Computed properties of Na2HgSiS2Se2 (C2)

This crystal was built from Ag2HgSiS2Se2 (C2) by replacing Ag by Li, then replacing Li by Na.

Method
Our DFT code relaxed the cell in r2SCAN, with our DFT code's soft PAW datasets, plane waves to 500 eV, Gaussian smearing of 0.02 eV. That geometry also served for the hybrid HSE06 (our DFT code). A copy was also relaxed with PBEsol (our DFT code).

Computing times, on virtual CPUs of a shared AMD EPYC server
Method | k-points | One run
r2SCAN (our DFT code) | 5×5×5 | 96 s on 1 CPU
PBEsol (our DFT code) | 5×5×5 | 52 s on 1 CPU
SCAN (GPAW) | 5×5×5 | not given
HSE06 (our DFT code) | 3×3×3 | 56 s on 1 CPU
DD-RSH-CAM+SOC (our DFT code) | 3×3×3 | 5 min on 2 CPUs
One run is the wall time to compute the 8-atom cell from scratch, at fixed geometry with those k-points, plus any analysis of its bands, orbitals and charges, which differs between methods. One run of DD-RSH-CAM+SOC (our DFT code) leaves out the run for its permittivity.

The cell's proportions changed by 33% as it relaxed. Spin-orbit coupling is left out of the properties listed below, though the crystal holds Hg. The formation energy's elemental references include the S8 molecule.

Properties
Band gap (eV): r2SCAN gives 1.33, HSE06 gives 1.91, PBEsol gives 0.91
Formation energy (eV/atom): r2SCAN gives −0.849, PBEsol gives −0.719
Volume per atom (Å³): r2SCAN gives 24.13, PBEsol gives 23.21
Mean static permittivity: r2SCAN gives 12.9, PBEsol gives 15.2
Harmonic-mean electron mass (m_e): r2SCAN gives 0.222, PBEsol gives 0.192
Harmonic-mean hole mass (m_e): r2SCAN gives 1.24, PBEsol gives 1.13

In r2SCAN the gap is indirect; the valence edge is mainly Se p and S p. The hybrid DD-RSH-CAM+SOC in our DFT code disagrees on the band gap, giving 2.40 eV.

Stability
At 0 K, r2SCAN finds no imaginary vibration at the zone centre, though PBEsol finds almost no stiffness against one strain.

Structure
Monoclinic, C2 (No. 5), with a = 13.059 Å, b = 5.274 Å, c = 5.767 Å, β = 103.6°
Si 2b (0, 0.060, 1/2)
S 4c (0.1030, 0.259, 0.332)
Se 4c (0.3788, 0.327, 0.229)
Na 4c (0.2572, 0.378, 0.732)
Hg 2a (0, 0.563, 0)